RhCo (P2/m)

The starting structure is that of Rh (Fm-3m), with 1/2 of the Rh replaced by Co in one ordered arrangement.

Method
PBEsol: plane-wave DFT (VASP), gave the structure
PET-OMat-S: machine-learned potential, relaxed for itself

Computing times, on virtual CPUs of a shared Intel Xeon server
Method | k-points | One run
PBEsol (VASP) | 9×15×6 | 3 min on 6 CPUs
PET-OMat-S | n/a | under 1 s on 1 CPU
One run is the wall time to compute the 6-atom cell from scratch, at fixed geometry with those k-points, plus any analysis of its bands, orbitals and charges, which differs between methods.

The density of states is a broadened average over interpolated bands, and can be 20% or more from the value at the Fermi level itself. The spins were started parallel, and another order may lie lower.

Structure
The crystal is monoclinic (P2/m). Its primitive cell in extended XYZ format, in Å:
6
Lattice="4.4116 0 -0.0499 0 2.6119 0 -0.0704 0 6.3076" pbc="T T T"
Co 2.866 0 5.169
Co 2.171 1.306 3.129
Co 1.476 0 1.089
Rh 0.722 1.306 5.286
Rh -0.035 0 3.154
Rh 3.619 1.306 0.972

Properties
Property | Method and value
Formation energy (eV/atom) | PBEsol gives 0.079, PET-OMat-S gives 0.063
Spin moment per atom (μB) | PBEsol gives 0.97
Volume per atom (Å³) | PBEsol gives 12.11, PET-OMat-S gives 12.62
Bulk modulus (GPa) | PET-OMat-S gives 103
Density of states at E_F (states/eV per atom) | PBEsol gives 1.51

It has no band gap in PBEsol, and the states at the Fermi level are mainly Co d and Rh d.

Experiment
A sample of this composition has been made, with a cell that fits Fm-3m (Koester and Horn, 1952).

Stability
At 0 K, PET-OMat-S finds no imaginary vibration in a supercell of 48 atoms. In PBEsol it is unstable against its elements.